La4Au2O (I4/mmm)

La4Au2O was modelled from La4Cu2O (I4/mmm) by replacing Cu by Au.

Method
PBEsol: plane-wave DFT, gave the structure
HSE06: hybrid DFT, relaxed for itself
MACE-MPA-0: machine-learned potential, relaxed for itself
r2SCAN: meta-GGA DFT, relaxed for itself

Computing times, on virtual CPUs of a shared AMD EPYC server
Method | k-points | One run
PBEsol | 8×8×8 | 41 s on 1 CPU
r2SCAN | 8×8×8 | 49 s on 1 CPU
HSE12s | 7×7×7 | 55 s on 8 CPUs
HSE06 | 7×7×7 | 44 s on 8 CPUs
MACE-MPA-0 | n/a | under 1 s on 1 CPU
One run is the wall time to compute the 7-atom cell from scratch, at fixed geometry with those k-points, plus any analysis of its bands, orbitals and charges, which differs between methods.

HSE06 tends to make a metal's bands too wide and its moments too large, so a GGA is often nearer to measurement. The density of states is a broadened average over interpolated bands, and can be 20% or more from the value at the Fermi level itself.

Properties
Property | PBEsol | HSE06 | MACE-MPA-0 | r2SCAN
Formation energy (eV/atom) | −1.240 | −1.291 | −1.295 | −1.372
Volume per atom (Å³) | 26.03 | 27.11 | 27.17 | 27.10
Bulk modulus (GPa) | 75 | 70 | 71 | n/a
Density of states at E_F (states/eV per atom) | 0.80 | 0.70 | n/a | 0.81
Shear modulus (GPa) | 22 | 24 | 24 | n/a
Debye temperature from elasticity (K) | 178 | 188 | 189 | n/a
Highest phonon at Γ (cm⁻¹) | 351 | 322 | 234 | n/a

It has no band gap in PBEsol, and the states at the Fermi level are mainly La d. It has none in HSE12s or HSE06 either.

Stability
At 0 K, PBEsol finds no imaginary vibration at the zone centre, though MACE-MPA-0 finds a vibration that is very soft or unstable.

Structure
The crystal is tetragonal, I4/mmm (No. 139), with a = 4.905 Å, c = 15.142 Å. Its sites are O 2a (0, 0, 0); Au 4e (0, 0, 0.3700); La 4c (0, 1/2, 0), 4e (0, 0, 0.1818).